Relaxed structures: InCl

Films of InCl with (001) faces were cut to different thicknesses. Each has the bulk's composition, and bare surfaces. The in-plane lattice was held at the bulk's, and all atoms relaxed.

InCl (Cmcm), relaxed in r2SCAN:
{"group": "Cmcm", "cell": {"a": 4.294, "b": 12.37, "c": 4.445}, "sites": [["Cl", "4c", 0, 0.1612, 0.75], ["In", "4c", 0, 0.3888, 0.75]]}

The (001) surface of InCl (Cmcm), 6.8 Å film, relaxed in r2SCAN:
6
Lattice="6.5504 0.0262 0 -1.4204 4.047 0 0 0 17.5017" pbc="T T F"
In 0.679 2.511 6.647
Cl 3.2 3.396 6.789
Cl 1.806 0.634 8.751
In 4.62 1.622 8.751
Cl 3.2 3.396 10.713
In 0.679 2.511 10.854

The (001) surface of InCl (Cmcm), 6.8 Å film, relaxed in PBE:
6
Lattice="6.681 -0.0087 0 -1.4709 4.1909 0 0 0 17.5017" pbc="T T F"
In 0.735 2.612 6.623
Cl 3.263 3.499 6.717
Cl 1.748 0.614 8.751
In 4.646 1.631 8.751
Cl 3.263 3.499 10.785
In 0.735 2.612 10.878

The (001) surface of InCl (Cmcm), 11.3 Å film, relaxed in r2SCAN:
10
Lattice="6.5504 0.0262 0 -1.4204 4.047 0 0 0 22.0034" pbc="T T F"
In 0.7 2.518 6.696
Cl 3.25 3.413 6.772
Cl 1.83 0.642 8.713
In 4.573 1.605 8.701
In 0.561 2.47 11.002
Cl 3.179 3.389 11.002
Cl 1.83 0.642 13.29
In 4.573 1.605 13.303
Cl 3.25 3.413 15.232
In 0.7 2.518 15.307

The (001) surface of InCl (Cmcm), 11.3 Å film, relaxed in PBE:
10
Lattice="6.681 -0.0087 0 -1.4709 4.1909 0 0 0 22.0034" pbc="T T F"
In 0.75 2.617 6.652
Cl 3.319 3.518 6.71
Cl 1.787 0.627 8.683
In 4.606 1.617 8.679
In 0.626 2.573 11.002
Cl 3.261 3.498 11.002
Cl 1.787 0.627 13.321
In 4.606 1.617 13.324
Cl 3.319 3.518 15.294
In 0.75 2.617 15.352

The (001) surface of InCl (Cmcm), 15.8 Å film, relaxed in r2SCAN:
14
Lattice="6.5504 0.0262 0 -1.4204 4.047 0 0 0 26.5051" pbc="T T F"
In 0.718 2.525 6.73
Cl 3.275 3.422 6.77
Cl 1.856 0.651 8.732
In 4.588 1.61 8.685
In 0.56 2.469 11.08
Cl 3.193 3.393 11.052
Cl 1.823 0.64 13.253
In 4.5 1.579 13.253
In 0.56 2.469 15.425
Cl 3.193 3.393 15.453
Cl 1.856 0.651 17.773
In 4.588 1.61 17.82
Cl 3.275 3.422 19.735
In 0.718 2.525 19.775

The (001) surface of InCl (Cmcm), 15.8 Å film, relaxed in PBE:
14
Lattice="6.681 -0.0087 0 -1.4709 4.1909 0 0 0 26.5051" pbc="T T F"
In 0.767 2.623 6.669
Cl 3.347 3.528 6.7
Cl 1.818 0.638 8.679
In 4.621 1.622 8.652
Cl 3.282 3.505 11.046
In 0.618 2.571 11.059
Cl 1.789 0.628 13.253
In 4.537 1.592 13.253
In 0.618 2.571 15.446
Cl 3.282 3.505 15.459
Cl 1.818 0.638 17.826
In 4.621 1.622 17.853
In 0.767 2.623 19.836
Cl 3.347 3.528 19.805

The (001) surface of InCl (Cmcm), 20.3 Å film, relaxed in r2SCAN:
18
Lattice="6.5504 0.0262 0 -1.4204 4.047 0 0 0 31.0068" pbc="T T F"
In 0.734 2.53 6.756
Cl 3.293 3.429 6.784
In 4.605 1.616 8.694
Cl 1.877 0.659 8.752
In 0.569 2.473 11.122
Cl 3.205 3.398 11.076
In 4.501 1.58 13.243
Cl 1.831 0.643 13.273
In 0.543 2.463 15.503
Cl 3.19 3.392 15.503
Cl 1.831 0.643 17.734
In 4.501 1.58 17.764
In 0.569 2.473 19.885
Cl 3.205 3.398 19.931
Cl 1.877 0.659 22.255
In 4.605 1.616 22.313
Cl 3.293 3.429 24.223
In 0.734 2.53 24.251

The (001) surface of InCl (Cmcm), 20.3 Å film, relaxed in PBE:
18
Lattice="6.681 -0.0087 0 -1.4709 4.1909 0 0 0 31.0068" pbc="T T F"
In 0.781 2.628 6.681
Cl 3.364 3.534 6.703
In 4.635 1.627 8.649
Cl 1.838 0.645 8.685
In 0.627 2.574 11.086
Cl 3.298 3.511 11.061
In 4.536 1.592 13.232
Cl 1.804 0.633 13.251
In 0.598 2.563 15.503
Cl 3.286 3.507 15.503
Cl 1.804 0.633 17.756
In 4.536 1.592 17.775
In 0.627 2.574 19.921
Cl 3.298 3.511 19.946
Cl 1.838 0.645 22.322
In 4.635 1.627 22.358
In 0.781 2.628 24.326
Cl 3.364 3.534 24.304
